Relaxed structures: Ta4N5

In Ta4N5, one Ta atom in 16 was replaced by Sb or Pb. All runs used one cell of 36 atoms, in which the atoms and the lattice relaxed.

Sb substituting for Ta in Ta4N5 (I4/m), 1 in 16, relaxed in r2SCAN:
36
Lattice="0.0102 6.8981 -4.2747 6.9306 0.0103 4.2747 -0.0102 -6.8981 -4.2747" pbc="T T T"
N 0.618 -2.111 -6.4
N 2.221 0.674 -6.401
N -0.002 -6.886 -4.275
N 1.229 -4.092 -4.275
Ta 0.703 -1.95 -4.275
N 2.799 -1.326 -4.275
Ta 4.967 -0.709 -4.275
N 0.004 -0.003 -4.275
Ta 1.967 0.722 -4.275
N 4.056 1.321 -4.275
N 1.371 2.809 -4.275
Ta 0.643 4.93 -4.275
Ta 2.74 -1.533 -2.163
Ta 4.235 1.489 -2.159
Ta 1.509 2.788 -2.232
Ta 4.225 -5.409 -2.116
N 3.476 -3.473 -2.138
Ta 5.415 -2.709 -2.129
N 0.618 -2.111 -2.149
N 4.774 -0.642 -2.136
N 2.221 0.674 -2.148
N 6.31 2.153 -2.137
N 3.486 3.425 -2.136
Ta 5.425 4.189 -2.146
Ta 2.751 5.366 -2.112
Ta 1.498 -4.11 -2.042
Ta 6.115 -4.958 0
N 5.591 -2.806 0
N 2.794 -1.302 0
Ta 4.969 -0.715 0
Sb 1.992 0.75 0
N 4.161 1.311 0
Ta 6.24 1.951 0
N 5.604 4.059 0
N 4.774 -0.642 2.136
N 6.31 2.153 2.137

Sb substituting for Ta in Ta4N5 (I4/m), 1 in 16, relaxed in PBEsol:
36
Lattice="0.006 6.855 -4.27 6.887 0.006 4.27 -0.006 -6.855 -4.27" pbc="T T T"
N 0.621 -2.082 -6.392
N 2.197 0.656 -6.385
N 1.228 -4.044 -4.27
Ta 0.698 -1.934 -4.27
N 2.785 -1.346 -4.27
Ta 4.906 -0.72 -4.27
N 0.003 0.014 -4.27
N 6.862 -0.002 -4.27
Ta 1.978 0.713 -4.27
N 4.041 1.33 -4.27
N 1.397 2.782 -4.27
Ta 0.65 4.864 -4.27
Ta 2.728 -1.513 -2.158
N 2.197 0.656 -2.154
Ta 1.486 2.764 -2.22
Ta 4.197 -5.379 -2.122
Ta 1.48 -4.091 -2.05
N 3.454 -3.447 -2.137
Ta 5.4 -2.701 -2.127
N 0.621 -2.082 -2.148
N 4.761 -0.641 -2.132
Ta 4.203 1.476 -2.148
N 6.274 2.115 -2.137
N 3.46 3.408 -2.133
Ta 5.406 4.154 -2.143
Ta 2.734 5.342 -2.112
Ta 6.079 -4.901 0
N 5.537 -2.787 0
N 2.785 -1.321 0
Ta 4.932 -0.712 0
Sb 1.954 0.735 0
N 4.142 1.313 0
Ta 6.208 1.975 0
N 5.531 4.04 0
N 4.761 -0.641 2.132
N 6.274 2.115 2.137

Pb substituting for Ta in Ta4N5 (I4/m), 1 in 16, relaxed in r2SCAN:
36
Lattice="-0.0645 6.95 -4.2853 7.0144 -0.0648 4.2853 0.0645 -6.95 -4.2853" pbc="T T T"
N 0.658 -2.11 -6.435
N 2.336 0.662 -6.292
N 1.237 -4.062 -4.285
Ta 0.746 -1.965 -4.285
N 2.804 -1.34 -4.285
Ta 4.928 -0.816 -4.285
N 6.602 0.098 -4.285
Ta 1.933 0.721 -4.285
N 4.15 1.287 -4.285
N 1.421 2.719 -4.285
Ta 0.879 4.654 -4.285
N 2.336 0.662 -2.278
Ta 4.319 -5.48 -2.218
Ta 1.581 -4.114 -2.163
N 3.596 -3.543 -2.22
Ta 5.544 -2.743 -2.159
N 0.658 -2.11 -2.135
Ta 2.821 -1.607 -2.145
N 4.822 -0.695 -2.131
Ta 4.254 1.47 -2.067
N 6.34 2.154 -2.144
Ta 1.517 2.836 -2.123
N 3.531 3.407 -2.065
Ta 5.48 4.207 -2.126
Ta 2.756 5.343 -2.141
Ta 6.163 -4.914 0
N 5.674 -2.835 0
N 2.981 -1.589 0
Ta 4.999 -0.798 0
N 6.986 -0.062 0
Pb 1.786 0.584 0
N 4.221 1.26 0
Ta 6.317 1.895 0
N 5.734 4.13 0
N 4.822 -0.695 2.131
N 6.34 2.154 2.144

Pb substituting for Ta in Ta4N5 (I4/m), 1 in 16, relaxed in PBEsol:
36
Lattice="-0.0404 6.8809 -4.2837 6.9526 -0.0405 4.2837 0.0404 -6.8809 -4.2837" pbc="T T T"
N 0.65 -2.088 -6.421
N 2.299 0.639 -6.302
N 1.2 -3.986 -4.284
Ta 0.706 -1.927 -4.284
N 2.773 -1.344 -4.284
Ta 4.874 -0.811 -4.284
N 6.623 0.037 -4.284
Ta 1.947 0.727 -4.284
N 4.118 1.28 -4.284
N 1.456 2.744 -4.284
Ta 0.797 4.696 -4.284
N 2.299 0.639 -2.266
Ta 4.281 -5.416 -2.182
N 3.522 -3.493 -2.192
Ta 1.48 2.784 -2.174
Ta 1.521 -4.097 -2.11
Ta 5.479 -2.726 -2.142
N 0.65 -2.088 -2.146
Ta 2.793 -1.553 -2.143
N 4.799 -0.673 -2.131
Ta 4.241 1.465 -2.102
N 6.316 2.112 -2.143
N 3.481 3.388 -2.092
Ta 5.438 4.155 -2.141
Ta 2.753 5.328 -2.141
Ta 6.133 -4.862 0
N 5.584 -2.803 0
N 2.914 -1.533 0
Ta 4.949 -0.762 0
N 6.929 -0.017 0
Pb 1.843 0.648 0
N 4.219 1.293 0
Ta 6.285 1.952 0
N 5.634 4.082 0
N 4.799 -0.673 2.131
N 6.316 2.112 2.143
